Hg3Be2Se5 (R3m)

This crystal was modelled from Hg3Zn2Se5 (R3m; itself made from HgSe by substitution) by replacing Zn by Be.

r2SCAN: meta-GGA DFT (our DFT code), gave the structure
HSE06: hybrid DFT (VASP), at the r2SCAN geometry
PBEsol: plane-wave DFT (our DFT code), relaxed for itself

Computing times, on virtual CPUs of a shared AMD EPYC server
Method | k-points | One run
r2SCAN (our DFT code) | 6×6×6 | 1.7 min on 1 CPU
PBEsol (our DFT code) | 6×6×6 | 63 s on 1 CPU
r2SCANh (VASP) | 4×4×4 | not given
HSE06 (VASP) | 4×4×4 | not given
One run is the wall time to compute the 10-atom cell from scratch, at fixed geometry with those k-points, plus any analysis of its bands, orbitals and charges, which differs between methods.

Spin-orbit coupling is left out of the properties listed below, though the crystal holds Hg.

The crystal is trigonal (R3m). Its primitive cell in JSON:
{"lattice_angstrom": [[-4.0391, 0.0, 0.0], [2.0195, -3.498, 0.0], [2.0195, 1.166, 17.1781]], "species": ["Be", "Be", "Se", "Se", "Se", "Se", "Se", "Hg", "Hg", "Hg"], "fractional": [[0.9902, 0.9951, 0.9852], [0.2121, 0.606, 0.8181], [0.2976, 0.6488, 0.9464], [0.5204, 0.2602, 0.7805], [0.7042, 0.8521, 0.5563], [0.8891, 0.4445, 0.3336], [0.0747, 0.0373, 0.112], [0.4192, 0.2096, 0.6288], [0.6038, 0.8019, 0.4057], [0.7888, 0.3944, 0.1832]]}

Be has 4 Se at 2.18 to 2.43 Å; Hg has 4 Se at 2.58 to 2.64 Å.

Method | Band gap (eV) | Formation energy (eV/atom) | Volume per atom (Å³) | Highest TO phonon at Γ (cm⁻¹)
r2SCAN | 0.05 | −0.401 | 24.27 | 556
HSE06 | 0.52 | n/a | n/a | n/a
PBEsol | 0.00 | −0.322 | 23.74 | 545

The r2SCAN gap is so narrow that the bands may be crossed or inverted. mBJ in the program VASP has no result, as it failed a test of convergence.

At 0 K, r2SCAN finds no imaginary vibration at the zone centre, though the machine-learned potential SevenNet-0 finds a vibration that is very soft or unstable.